In4Al3As2P5 (R3m)

This crystal was built from In4Al3As2Sb5 (R3m; itself made from InSb by substitution) by replacing Sb by P.

Method
r2SCAN: meta-GGA DFT (our DFT code), gave the structure
HSE06: hybrid DFT (our DFT code), relaxed for itself
PBEsol: plane-wave DFT (our DFT code), relaxed for itself

Computing times, on virtual CPUs of a shared AMD EPYC server
Method | k-points | One run
r2SCAN (our DFT code) | 7×7×7 | 3.1 min on 1 CPU
PBEsol (our DFT code) | 7×7×7 | 1.7 min on 1 CPU
OFR2 (VASP) | 7×7×7 | not given
LAK (VASP) | 7×7×7 | not given
HSE06 (our DFT code) | 4×4×4 | 69 s on 4 CPUs
CAM-B3LYP (our DFT code) | 4×4×4 | 90 s on 4 CPUs
One run is the wall time to compute the 14-atom cell from scratch, at fixed geometry with those k-points, plus any analysis of its bands, orbitals and charges, which differs between methods. Semilocal runs correct the energies, forces and stresses of HSE06 (our DFT code) and CAM-B3LYP (our DFT code) for a coarse k-mesh, and a single run's time leaves them out.

The formation energy's elemental references include orthorhombic P. The HSE06 k-mesh is coarse, which can put its gap about 0.1 eV off.

Structure
The crystal is trigonal, R3m (No. 160, hexagonal axes), with a = 4.083 Å, c = 70.265 Å. Its sites are Al 3a (0, 0, 0.1457), 3a (0, 0, 0.8562), 3a (0, 0, 0.5691); As 3a (0, 0, 0.0355), 3a (0, 0, 0.8912); In 3a (0, 0, 0.9981), 3a (0, 0, 0.7167), 3a (0, 0, 0.4325), 3a (0, 0, 0.2823); P 3a (0, 0, 0.7529), 3a (0, 0, 0.4691), 3a (0, 0, 0.1795), 3a (0, 0, 0.6027), 3a (0, 0, 0.3185).

Stability
At 0 K, r2SCAN finds no imaginary vibration at the zone centre.

Properties
Band gap (eV): r2SCAN gives 1.14, HSE06 gives 1.46, PBEsol gives 0.64
Formation energy (eV/atom): r2SCAN gives −0.487, HSE06 gives −0.461, PBEsol gives −0.315
Volume per atom (Å³): r2SCAN gives 24.15, HSE06 gives 24.12, PBEsol gives 23.92
Bulk modulus (GPa): PBEsol gives 71

In r2SCAN the gap is direct; the valence edge is mainly As p; the conduction edge is mainly In s and P s. CAM-B3LYP typically makes a semiconductor's gap 2.5 eV too wide. The hybrid CAM-B3LYP in our DFT code disagrees on the band gap, giving 3.91 eV.